Relaxed structures: Nb2CN

The amount of Sb in Nb2CN was varied, by putting it in place of one Nb atom in cells of 36, 16 and 8 atoms. In each cell the atoms and the lattice relaxed.

Sb substituting for Nb in Nb2CN (P-6m2), 5.56% Sb, relaxed in PBEsol (Quantum ESPRESSO):
{"group": "R3m", "cell": {"a": 8.983, "c": 17.172}, "sites": [["C", "9b", 0.215, 0.43, 0.4482], ["C", "9b", 0.2214, 0.4427, 0.7764], ["C", "9b", 0.2222, 0.4444, 0.1108], ["N", "9b", 0.2108, 0.4215, 0.2709], ["N", "9b", 0.222, 0.111, 0.9451], ["N", "9b", 0.222, 0.4441, 0.9449], ["Nb", "3a", 0, 0, 0.0287], ["Nb", "3a", 0, 0, 0.1936], ["Nb", "3a", 0, 0, 0.3617], ["Nb", "3a", 0, 0, 0.5296], ["Nb", "3a", 0, 0, 0.8654], ["Nb", "18c", 0.0029, 0.3355, 0.0275], ["Nb", "18c", 0.0035, 0.3351, 0.8603], ["Sb", "3a", 0, 0, 0.7053]]}

Sb substituting for Nb in Nb2CN (P-6m2), 12.5% Sb, relaxed in PBEsol (Quantum ESPRESSO):
{"group": "P3m1", "cell": {"a": 6.019, "c": 5.782}, "sites": [["C", "1b", "1/3", "2/3", 0.9854], ["C", "3d", 0.3554, 0.1777, 0.0129], ["N", "1b", "1/3", "2/3", 0.5032], ["N", "3d", 0.3615, 0.1808, 0.4785], ["Nb", "1a", 0, 0, 0.2751], ["Nb", "3d", 0.0032, 0.5016, 0.2449], ["Nb", "3d", 0.5013, 0.0027, 0.7438], ["Sb", "1a", 0, 0, 0.796]]}

Sb substituting for Nb in Nb2CN (P-6m2), 25% Sb, relaxed in PBEsol (Quantum ESPRESSO):
8
Lattice="3.0533 0 0 -1.5266 2.6442 0 0 0 12.3567" pbc="T T T"
Sb 0 1.763 1.113
N 0 0 3.837
Nb 0 1.763 4.853
C 0 0 6.38
Nb 0 1.763 7.732
N 0 0 9.171
Nb 0 1.763 10.589
C 0 0 11.93
